Relaxed structures: MoTe2

Sheets with different numbers of (0001) layers were taken from layered MoTe2, stacked as in the bulk. Each sheet stands free in vacuum, and its atoms and in-plane lattice relaxed.

A sheet of MoTe2 (P63/mmc), 1 layer, relaxed in rev-vdW-DF2 (Quantum ESPRESSO):
3
Lattice="3.5442 0 0 -1.7721 3.0694 0 0 0 16.6315" pbc="T T F"
Te 0 2.046 6.5
Mo 1.772 1.023 8.316
Te 0 2.046 10.132

A sheet of MoTe2 (P63/mmc), 2 layers, relaxed in rev-vdW-DF2 (Quantum ESPRESSO):
6
Lattice="3.5461 0 0 -1.7731 3.071 0 0 0 23.6632" pbc="T T F"
Te 0 2.047 6.483
Mo 1.773 1.024 8.298
Te 0 2.047 10.117
Te 1.773 1.024 13.546
Mo 0 2.047 15.365
Te 1.773 1.024 17.18

A sheet of MoTe2 (P63/mmc), 3 layers, relaxed in rev-vdW-DF2 (Quantum ESPRESSO):
9
Lattice="3.5466 0 0 -1.7733 3.0714 0 0 0 30.695" pbc="T T F"
Te 0 2.048 6.469
Mo 1.773 1.024 8.284
Te 0 2.048 10.103
Te 1.773 1.024 13.529
Mo 0 2.048 15.347
Te 1.773 1.024 17.166
Te 0 2.048 20.592
Mo 1.773 1.024 22.411
Te 0 2.048 24.226
